Relaxed structures: Cd3ZnS4

In Cd3ZnS4, every S atom was replaced by Se or Te. Each began in the structure of Cd3ZnS4, and the atoms and the lattice relaxed within its symmetry.

Cd3ZnS4 (R3m), relaxed in r2SCAN:
{"group": "R3m", "cell": {"a": 4.059, "c": 40.172}, "sites": [["Cd", "3a", 0, 0, 0.5025], ["Cd", "3a", 0, 0, 0.7495], ["Cd", "3a", 0, 0, 0.9965], ["S", "3a", 0, 0, 0.1922], ["S", "3a", 0, 0, 0.4395], ["S", "3a", 0, 0, 0.6865], ["S", "3a", 0, 0, 0.9332], ["Zn", "3a", 0, 0, 0.25]]}

Cd3ZnS4 (R3m), relaxed in PBEsol:
{"group": "R3m", "cell": {"a": 4.026, "c": 39.803}, "sites": [["Cd", "3a", 0, 0, 0.0034], ["Cd", "3a", 0, 0, 0.2505], ["Cd", "3a", 0, 0, 0.4976], ["S", "3a", 0, 0, 0.0667], ["S", "3a", 0, 0, 0.3135], ["S", "3a", 0, 0, 0.5606], ["S", "3a", 0, 0, 0.808], ["Zn", "3a", 0, 0, 0.7498]]}

Cd3ZnSe4 (R3m), relaxed in r2SCAN:
{"group": "R3m", "cell": {"a": 4.245, "c": 41.934}, "sites": [["Cd", "3a", 0, 0, 0.0032], ["Cd", "3a", 0, 0, 0.2504], ["Cd", "3a", 0, 0, 0.4977], ["Se", "3a", 0, 0, 0.0665], ["Se", "3a", 0, 0, 0.3134], ["Se", "3a", 0, 0, 0.5607], ["Se", "3a", 0, 0, 0.8082], ["Zn", "3a", 0, 0, 0.7498]]}

Cd3ZnSe4 (R3m), held on the lattice of Cd3ZnS4, relaxed in r2SCAN:
{"group": "R3m", "cell": {"a": 4.059, "c": 40.174}, "sites": [["Cd", "3a", 0, 0, 0.004], ["Cd", "3a", 0, 0, 0.2508], ["Cd", "3a", 0, 0, 0.4977], ["Se", "3a", 0, 0, 0.0671], ["Se", "3a", 0, 0, 0.3136], ["Se", "3a", 0, 0, 0.5605], ["Se", "3a", 0, 0, 0.8075], ["Zn", "3a", 0, 0, 0.7488]]}

Cd3ZnSe4 (R3m), held on the lattice of Cd3ZnS4, relaxed in PBEsol:
{"group": "R3m", "cell": {"a": 4.026, "c": 39.803}, "sites": [["Cd", "3a", 0, 0, 0.5023], ["Cd", "3a", 0, 0, 0.7492], ["Cd", "3a", 0, 0, 0.9959], ["Se", "3a", 0, 0, 0.1925], ["Se", "3a", 0, 0, 0.4395], ["Se", "3a", 0, 0, 0.6864], ["Se", "3a", 0, 0, 0.9328], ["Zn", "3a", 0, 0, 0.2514]]}
